Relaxed structures: YbMg2SbBi

The amount of K in YbMg2SbBi was varied, by putting it in place of one Yb atom in cells of 30 and 20 atoms. In each cell the atoms and the lattice relaxed.

YbMg2SbBi (P3m1), relaxed in PBE (VASP) (doubtful):
{"group": "P3m1", "cell": {"a": 4.724, "c": 7.591}, "sites": [["Bi", "1c", "2/3", "1/3", 0.2367], ["Mg", "1a", 0, 0, 0.3734], ["Mg", "1c", "2/3", "1/3", 0.6335], ["Sb", "1a", 0, 0, 0.7586], ["Yb", "1b", "1/3", "2/3", 0.9978]]}

K substituting for Yb in YbMg2SbBi (P3m1), 16.7% K, relaxed in PBE (VASP):
{"group": "P31m", "cell": {"a": 8.203, "c": 15.357}, "sites": [["Bi", "3c", 0, 0.3297, 0.6164], ["Bi", "3c", 0, 0.3442, 0.1239], ["K", "1a", 0, 0, 0.9978], ["Mg", "3c", 0, 0.3267, 0.815], ["Mg", "3c", 0, 0.338, 0.3182], ["Mg", "3c", 0, 0.661, 0.6852], ["Mg", "3c", 0, 0.674, 0.1896], ["Sb", "3c", 0, 0.6561, 0.874], ["Sb", "3c", 0, 0.6692, 0.3819], ["Yb", "1a", 0, 0, 0.4979], ["Yb", "2b", "1/3", "2/3", 0.4987], ["Yb", "2b", "1/3", "2/3", 0.9971]]}

K substituting for Yb in YbMg2SbBi (P3m1), 25% K, relaxed in PBE (VASP):
20
Lattice="-4.7305 0.0046 -7.7876 4.7305 0.0046 -7.7876 4.7305 -8.1983 0.0055" pbc="T T T"
Mg 2.402 -6.82 -12.66
Mg 0 -2.705 -12.624
Mg 4.731 -5.445 -10.737
Mg 2.402 -1.361 -10.62
Sb 2.43 -6.789 -9.749
Sb 7.032 -6.789 -9.749
Sb 0 -2.73 -9.679
Sb 4.731 -2.812 -9.641
Yb 4.731 -8.183 -7.84
Yb 2.372 -4.103 -7.839
Bi 0 -5.369 -5.955
Bi 4.731 -5.459 -5.922
Bi -2.296 -1.404 -5.859
Bi 2.296 -1.404 -5.859
Mg 2.329 -6.825 -4.872
Mg 0 -2.746 -4.734
Mg 4.731 -5.489 -2.861
Mg 2.329 -1.365 -2.833
Yb 2.359 -4.107 -0.051
K 4.731 -8.196 -0.033
